Relaxed structures: Rb2CrF5

In Rb2CrF5, one F atom in 20 (2-fold site) was replaced by O, S or Se. All runs used one cell of 32 atoms, in which the atoms and the lattice relaxed.

Rb2CrF5 (P4/mmm), spin-polarized, relaxed in HSEsol:
{"group": "P4/mmm", "cell": {"a": 6.197, "c": 3.837}, "sites": [["Cr", "1a", 0, 0, 0], ["F", "1b", 0, 0, 0.5], ["F", "4j", 0.2143, 0.2143, 0], ["Rb", "2e", 0, 0.5, 0.5]]}

O substituting for F (2-fold site) in Rb2CrF5 (P4/mmm), 1 in 20, spin-polarized, relaxed in r2SCAN:
32
Lattice="0.0001 0 7.6828 -6.2149 6.2226 -0.0001 -6.2149 -6.2226 -0.0001" pbc="T T T"
F -7.558 -4.873 0
Cr 0 0 0.042
F -7.558 4.873 0
Rb -6.215 -3.102 1.894
Rb -9.321 0 1.893
F -6.213 0 1.911
Rb -3.109 0 1.893
Rb -6.215 3.101 1.894
O -12.428 0 1.979
Cr 0 0 3.67
F -7.557 -1.343 3.832
F -4.873 -1.343 3.834
Cr -6.215 0 3.834
F -7.557 1.342 3.832
F -4.873 1.342 3.834
F -7.528 -4.904 3.852
F -4.902 -4.904 3.854
F -7.528 4.904 3.852
F -4.902 4.904 3.854
F -0.001 0 5.737
Rb -6.215 -3.132 5.771
Rb -9.348 0 5.77
F -6.217 0 5.753
Rb -3.081 0 5.769
Rb -6.215 3.132 5.771
F -4.872 -4.873 7.682
F -7.556 -1.342 7.674
F -4.874 -1.342 7.672
Cr -6.215 0 7.671
F -7.556 1.341 7.674
F -4.874 1.341 7.672
F -4.872 4.873 7.682

O substituting for F (2-fold site) in Rb2CrF5 (P4/mmm), 1 in 20, spin-polarized, relaxed in PBEsol:
32
Lattice="0 0 7.6288 -6.1923 6.2054 0 -6.1923 -6.2054 0" pbc="T T T"
F -7.529 -4.861 0.005
F -4.855 -4.861 0.004
F -7.529 4.861 0.005
F -4.855 4.86 0.004
Cr 0 0 0.083
Rb -6.193 -3.089 1.885
Rb -9.286 0 1.884
F -6.198 0 1.898
Rb -3.099 0 1.884
O 0 0 1.937
Rb -6.193 3.088 1.885
Cr 0 0 3.639
F -7.504 -4.882 3.814
F -4.881 -4.882 3.814
F -7.532 -1.341 3.809
F -4.852 -1.341 3.804
Cr -6.192 0 3.808
F -7.532 1.34 3.809
F -4.852 1.34 3.804
F -7.504 4.881 3.814
F -4.881 4.881 3.814
Rb -6.191 -3.13 5.729
Rb -9.323 0 5.726
F -6.187 0 5.713
Rb -3.062 0 5.726
F 0 0 5.707
Rb -6.191 3.129 5.729
F -7.532 -1.34 7.616
F -4.853 -1.34 7.622
Cr -6.192 0 7.617
F -7.532 1.34 7.616
F -4.853 1.34 7.622

O substituting for F (2-fold site) in Rb2CrF5 (P4/mmm), 1 in 20, spin-polarized, relaxed in r2SCAN+rVV10:
32
Lattice="0.0002 0 7.6597 -6.1331 6.1401 -0.0001 -6.1331 -6.1401 -0.0001" pbc="T T T"
Cr 0 0 0.042
Rb -6.133 -3.061 1.89
Rb -9.198 0 1.888
F -6.136 0 1.906
Rb -3.068 0 1.889
Rb -6.133 3.06 1.89
O -0.001 0 1.97
Cr 0 0 3.661
F -7.445 -4.823 3.843
F -4.82 -4.823 3.842
F -7.473 -1.341 3.823
F -4.792 -1.341 3.82
Cr -6.133 0 3.823
F -7.473 1.341 3.823
F -4.792 1.341 3.82
F -7.445 4.823 3.843
F -4.82 4.823 3.842
F -6.13 0 5.736
F 0.001 0 5.715
Rb -6.133 -3.09 5.754
Rb -9.223 0 5.751
Rb -3.043 0 5.752
Rb -6.133 3.089 5.754
F -7.472 -1.34 7.649
Cr -6.133 0 7.649
F -7.472 1.34 7.649
F -7.475 -4.793 7.657
F -4.791 -4.792 7.657
F -4.794 -1.34 7.652
F -4.794 1.34 7.652
F -7.475 4.792 7.657
F -4.791 4.792 7.657

O substituting for F (2-fold site) in Rb2CrF5 (P4/mmm), 1 in 20, spin-polarized, relaxed in HSE06:
32
Lattice="0.0003 0 7.7128 -6.3107 6.3202 -0.0003 -6.3107 -6.3202 -0.0003" pbc="T T T"
F -7.652 -4.972 0.007
F -4.969 -4.972 0.007
Cr 0 0 0.035
F -7.652 4.972 0.007
F -4.969 4.972 0.007
Rb -6.307 -3.147 1.899
Rb -9.465 0 1.897
F -6.304 0 1.916
Rb -3.155 0 1.897
Rb -6.307 3.147 1.899
O 0.001 0 2.007
Cr 0 0 3.676
F -7.651 -1.341 3.841
F -4.97 -1.341 3.849
Cr -6.311 0 3.847
F -7.651 1.341 3.841
F -4.97 1.341 3.849
F -7.619 -5.005 3.867
F -5.002 -5.005 3.867
F -7.619 5.005 3.867
F -5.002 5.004 3.867
Rb -6.313 -3.185 5.794
Rb -9.495 0 5.791
F -6.318 0 5.773
Rb -3.125 0 5.791
F 0 0 5.768
Rb -6.313 3.185 5.794
F -7.65 -1.34 7.705
F -4.971 -1.34 7.697
Cr -6.31 0 7.699
F -7.65 1.34 7.705
F -4.971 1.34 7.697

S substituting for F (2-fold site) in Rb2CrF5 (P4/mmm), 1 in 20, spin-polarized, relaxed in r2SCAN:
32
Lattice="0.0204 -0.0107 7.9453 -6.2271 6.2181 -0.0243 -6.5173 -6.5082 -0.0076" pbc="T T T"
F -7.696 -1.505 0.016
Cr -6.34 -0.184 -0.006
F -7.689 1.161 0.022
F -5.021 1.174 0.011
F -1.411 1.407 0.227
Rb -6.432 -3.37 1.953
S -12.241 -0.782 1.982
F -6.325 -0.194 1.989
Rb -9.246 -0.122 1.999
Rb -3.15 -0.079 1.957
Rb -6.41 2.735 1.989
F -1.328 1.325 3.624
F -7.679 -1.516 3.967
F -4.994 -1.522 3.988
Cr -6.324 -0.193 3.986
Cr -0.025 0.021 4.025
F -7.674 1.154 3.968
F -5.004 1.163 3.966
F -5.26 -5.128 4.201
F -1.386 -1.263 4.193
F -4.986 4.973 4.551
F -0.458 0.44 5.913
Rb -6.483 -3.271 5.973
Rb -9.539 -0.171 5.982
F -6.342 -0.175 5.963
Rb -3.248 -0.04 5.974
Rb -6.362 3.012 5.979
F -5.005 4.981 7.335
F -5.228 -5.09 7.791
F -1.427 -1.288 7.817
Cr -0.077 0.073 7.785
F -4.99 -1.523 7.925

S substituting for F (2-fold site) in Rb2CrF5 (P4/mmm), 1 in 20, spin-polarized, relaxed in PBEsol:
32
Lattice="0.011 -0.0043 7.9102 -6.2052 6.1982 -0.0119 -6.4755 -6.4684 -0.0052" pbc="T T T"
F -7.654 -1.503 0.016
Cr -6.307 -0.176 -0.001
F -7.659 1.163 0.03
F -4.991 1.181 0.014
F -1.38 1.376 0.277
Rb -6.361 -3.367 1.976
Rb -9.198 -0.164 1.995
F -6.285 -0.195 1.986
Rb -3.117 -0.094 1.979
Rb -6.363 2.726 1.989
S -5.708 5.702 1.982
F -1.347 1.345 3.612
F -7.651 1.16 3.947
F -7.644 -1.507 3.959
F -4.966 -1.501 3.987
Cr -6.298 -0.18 3.972
Cr -0.045 0.041 4.011
F -4.983 1.177 3.957
F -5.238 -5.065 4.18
F -1.409 -1.242 4.176
F -4.979 4.969 4.536
Rb -6.44 -3.231 5.941
F -6.325 -0.153 5.941
Rb -9.508 -0.137 5.94
Rb -3.246 -0.034 5.941
F -0.476 0.465 5.91
Rb -6.35 3.024 5.938
F -5.01 4.992 7.31
F -5.221 -5.056 7.743
F -1.422 -1.254 7.759
Cr -0.078 0.073 7.791
F -4.964 -1.502 7.888

S substituting for F (2-fold site) in Rb2CrF5 (P4/mmm), 1 in 20, spin-polarized, relaxed in r2SCAN+rVV10:
32
Lattice="0.0135 -0.0088 7.9125 -6.0981 6.0908 -0.0178 -6.4771 -6.47 -0.0035" pbc="T T T"
F -4.929 -1.556 -0.007
F -7.615 -1.543 0.025
Cr -6.256 -0.228 -0.001
F -7.602 1.118 0.009
F -4.94 1.129 0.019
F -1.401 1.396 0.22
Rb -6.382 -3.366 1.954
S -12.069 -0.877 1.985
F -6.247 -0.232 1.985
Rb -9.142 -0.113 1.988
Rb -3.114 -0.097 1.956
Rb -6.361 2.666 1.984
F -1.325 1.32 3.619
F -7.603 -1.553 3.949
F -4.918 -1.566 3.969
Cr -6.244 -0.237 3.972
Cr -0.022 0.014 4.009
F -7.591 1.112 3.97
F -4.926 1.119 3.952
F -5.214 -5.097 4.181
F -1.383 -1.271 4.169
F -4.858 4.841 4.54
F -6.259 -0.226 5.942
F -0.447 0.428 5.889
Rb -6.436 -3.273 5.955
Rb -9.401 -0.239 5.96
Rb -3.21 -0.057 5.954
Rb -6.255 2.912 5.959
F -4.872 4.85 7.314
F -5.182 -5.062 7.775
F -1.419 -1.299 7.793
Cr -0.073 0.065 7.757

S substituting for F (2-fold site) in Rb2CrF5 (P4/mmm), 1 in 20, spin-polarized, relaxed in HSE06:
32
Lattice="0.0383 -0.032 7.9905 -6.3111 6.2918 -0.0548 -6.637 -6.6172 -0.0047" pbc="T T T"
F -7.806 -1.507 0.008
Cr -6.446 -0.193 -0.014
F -7.782 1.158 0.045
F -5.118 1.151 0.004
F -1.402 1.39 0.262
S -12.393 -0.829 1.941
Rb -6.591 -3.436 1.974
F -6.423 -0.212 1.995
Rb -9.373 -0.111 2.021
Rb -3.188 -0.065 1.979
Rb -6.478 2.757 2.016
F -1.328 1.323 3.641
F -7.779 -1.53 3.984
F -5.101 -1.548 4.015
Cr -6.42 -0.215 4.003
F -7.759 1.137 3.972
F -5.093 1.13 3.983
F -1.394 -1.316 4.132
Cr -0.03 0.018 4.08
F -5.331 -5.237 4.173
F -5.066 5.023 4.529
Rb -6.529 -3.354 5.984
Rb -9.707 -0.248 5.978
F -6.442 -0.194 5.989
Rb -3.287 -0.137 5.984
F -0.474 0.433 5.951
Rb -6.422 3.038 5.976
F -5.089 5.037 7.306
Cr -0.066 0.049 7.808
F -5.337 -5.234 7.858
F -5.089 -1.56 7.94
F -1.402 -1.313 7.892

S substituting for F (2-fold site) in Rb2CrF5 (P4/mmm), 1 in 20, spin-polarized, relaxed in HSEsol:
32
Lattice="0.0413 -0.0277 7.8726 -6.1816 6.1692 -0.0539 -6.5228 -6.5103 -0.0107" pbc="T T T"
F -7.67 -1.511 0.009
Cr -6.325 -0.204 -0.014
F -7.657 1.131 0.038
F -5.014 1.136 0.004
F -1.392 1.387 0.252
Rb -6.451 -3.392 1.931
S -12.164 -0.857 1.909
Rb -3.127 -0.071 1.938
F -6.301 -0.222 1.965
Rb -9.201 -0.138 1.992
Rb -6.377 2.69 1.981
F -1.304 1.301 3.558
F -7.64 -1.533 3.924
Cr -6.296 -0.224 3.942
F -7.63 1.112 3.917
F -4.985 1.117 3.921
F -4.982 -1.541 3.951
Cr -0.017 0.015 3.996
F -5.239 -5.142 4.122
F -1.368 -1.289 4.11
F -4.937 4.924 4.467
F -0.464 0.444 5.85
Rb -6.415 -3.293 5.899
Rb -9.51 -0.243 5.895
F -6.316 -0.203 5.9
Rb -3.227 -0.123 5.9
Rb -6.293 2.973 5.892
F -4.965 4.935 7.195
F -5.23 -5.129 7.727
Cr -0.062 0.058 7.692
F -4.97 -1.551 7.827
F -1.391 -1.291 7.757

Se substituting for F (2-fold site) in Rb2CrF5 (P4/mmm), 1 in 20, spin-polarized, relaxed in r2SCAN:
32
Lattice="0.6358 -0.6302 7.9795 -6.5231 6.5208 -0.9606 -6.4863 -6.4839 -0.0044" pbc="T T T"
F -7.783 -1.385 -0.119
Cr -6.425 -0.069 -0.118
F -5.109 1.29 -0.117
F -1.474 1.462 -0.086
F -7.765 1.27 0.096
Se -5.785 5.78 0.345
Rb -6.299 -3.432 1.589
Rb -3.06 -0.19 1.595
F -6.259 -0.237 1.871
Rb -9.238 -0.273 2.155
Rb -6.234 2.746 2.15
F -5.063 5.045 2.969
F -1.13 1.126 3.146
Cr 0.176 -0.184 3.494
F -5.034 -5.293 3.627
F -1.203 -1.455 3.629
F -4.764 -1.728 3.654
F -7.436 -1.729 3.867
Cr -6.081 -0.41 3.857
F -4.76 0.943 3.859
F -7.424 0.934 4.068
F -0.182 0.175 5.418
F -4.863 4.865 5.534
Rb -5.993 -3.607 5.642
Rb -2.883 -0.492 5.648
F -5.945 -0.541 5.86
Rb -8.947 -0.529 6.053
Rb -5.962 2.466 6.052
F -4.734 -5.532 7.233
F -0.947 -1.762 7.239
Cr 0.413 -0.414 7.19
F -4.47 -2.017 7.647

Se substituting for F (2-fold site) in Rb2CrF5 (P4/mmm), 1 in 20, spin-polarized, relaxed in PBEsol (doubtful):
32
Lattice="0.6361 -0.629 7.9365 -6.4602 6.456 -0.9648 -6.4697 -6.4656 -0.0054" pbc="T T T"
F -7.727 -1.421 -0.121
Cr -6.379 -0.099 -0.118
F -5.061 1.253 -0.123
F -1.411 1.406 -0.019
F -7.719 1.238 0.092
Se -5.693 5.687 0.302
Rb -6.234 -3.456 1.6
Rb -3.019 -0.235 1.604
F -6.223 -0.255 1.859
Rb -9.207 -0.3 2.111
Rb -6.2 2.727 2.104
F -5.016 4.99 2.918
F -1.135 1.13 3.131
Cr 0.165 -0.174 3.469
F -5.035 -5.261 3.58
F -4.737 -1.736 3.632
F -1.22 -1.438 3.58
F -7.404 -1.74 3.846
Cr -6.056 -0.418 3.835
F -4.735 0.931 3.841
F -7.394 0.919 4.053
F -0.196 0.188 5.411
F -11.293 -1.634 5.46
Rb -5.954 -3.6 5.588
Rb -2.872 -0.519 5.592
F -5.909 -0.562 5.827
Rb -5.896 2.426 6.044
Rb -8.891 -0.561 6.058
F -4.744 -5.53 7.166
F -0.928 -1.727 7.174
Cr 0.437 -0.434 7.191
F -4.424 -2.043 7.6

Se substituting for F (2-fold site) in Rb2CrF5 (P4/mmm), 1 in 20, spin-polarized, relaxed in r2SCAN+rVV10:
32
Lattice="0.6305 -0.6276 7.9385 -6.4457 6.4455 -0.9614 -6.4175 -6.4169 -0.0023" pbc="T T T"
F -7.705 -1.392 -0.116
Cr -6.348 -0.077 -0.118
F -5.035 1.281 -0.116
F -1.474 1.466 -0.083
F -7.688 1.262 0.1
Se -5.708 5.701 0.334
Rb -6.215 -3.395 1.583
Rb -3.03 -0.208 1.585
F -6.176 -0.249 1.859
Rb -9.132 -0.274 2.139
Rb -6.157 2.706 2.137
F -4.991 4.979 2.956
F -1.134 1.128 3.13
Cr 0.172 -0.18 3.473
F -4.973 -5.223 3.611
F -4.689 -1.734 3.635
F -1.204 -1.45 3.613
F -7.358 -1.736 3.839
Cr -6.006 -0.418 3.834
F -4.688 0.935 3.838
F -7.348 0.924 4.041
F -0.188 0.182 5.388
F -4.8 4.798 5.489
Rb -5.945 -3.565 5.617
Rb -2.857 -0.48 5.619
F -5.876 -0.547 5.828
Rb -8.844 -0.526 6.019
Rb -5.892 2.422 6.018
F -4.673 -5.462 7.197
F -0.957 -1.749 7.199
Cr 0.404 -0.408 7.156
F -4.4 -2.021 7.604

Se substituting for F (2-fold site) in Rb2CrF5 (P4/mmm), 1 in 20, spin-polarized, relaxed in HSE06:
32
Lattice="0.6507 -0.6464 8.0573 -6.5948 6.5939 -0.9839 -6.567 -6.5657 -0.0034" pbc="T T T"
F -7.863 -1.382 -0.123
Cr -6.508 -0.066 -0.121
F -5.196 1.291 -0.125
F -1.447 1.442 -0.078
F -7.846 1.269 0.093
Se -5.868 5.85 0.313
Rb -6.414 -3.491 1.624
Rb -3.085 -0.155 1.627
F -6.345 -0.23 1.891
Rb -9.359 -0.276 2.193
Rb -6.312 2.785 2.191
F -5.126 5.113 2.945
F -1.151 1.144 3.225
F -5.079 -5.357 3.582
F -1.219 -1.494 3.59
Cr 0.162 -0.17 3.576
F -4.845 -1.725 3.691
F -7.511 -1.73 3.907
Cr -6.161 -0.412 3.894
F -4.844 0.94 3.902
F -7.502 0.927 4.115
F -0.17 0.167 5.488
F -4.917 4.917 5.561
Rb -5.983 -3.675 5.669
Rb -2.896 -0.58 5.672
F -6.018 -0.552 5.914
Rb -9.044 -0.586 6.095
Rb -5.987 2.477 6.089
Cr 0.436 -0.436 7.241
F -4.779 -5.659 7.323
F -0.909 -1.788 7.326
F -4.54 -2.027 7.714

Se substituting for F (2-fold site) in Rb2CrF5 (P4/mmm), 1 in 20, spin-polarized, relaxed in HSEsol:
32
Lattice="0.6253 -0.6258 7.9335 -6.4747 6.4749 -0.9505 -6.4544 -6.4537 0.0005" pbc="T T T"
F -7.737 -1.375 -0.118
Cr -6.392 -0.071 -0.113
F -5.088 1.275 -0.114
F -1.439 1.436 -0.066
F -7.718 1.255 0.094
Se -5.75 5.74 0.34
Rb -6.292 -3.429 1.608
Rb -3.033 -0.165 1.609
F -6.232 -0.233 1.864
Rb -6.198 2.732 2.15
Rb -9.195 -0.275 2.151
F -5.027 5.01 2.94
F -1.141 1.137 3.159
Cr 0.156 -0.166 3.517
F -4.989 -5.254 3.564
F -4.753 -1.712 3.646
F -1.214 -1.471 3.561
F -7.399 -1.711 3.85
Cr -6.056 -0.405 3.839
F -4.747 0.933 3.844
F -7.383 0.925 4.046
F -0.193 0.183 5.406
F -4.836 4.83 5.5
Rb -5.905 -3.597 5.599
Rb -2.866 -0.558 5.602
F -5.921 -0.538 5.829
Rb -8.891 -0.565 6.002
Rb -5.898 2.433 6
Cr 0.409 -0.414 7.144
F -4.706 -5.535 7.221
F -0.926 -1.754 7.225
F -4.46 -2.003 7.605
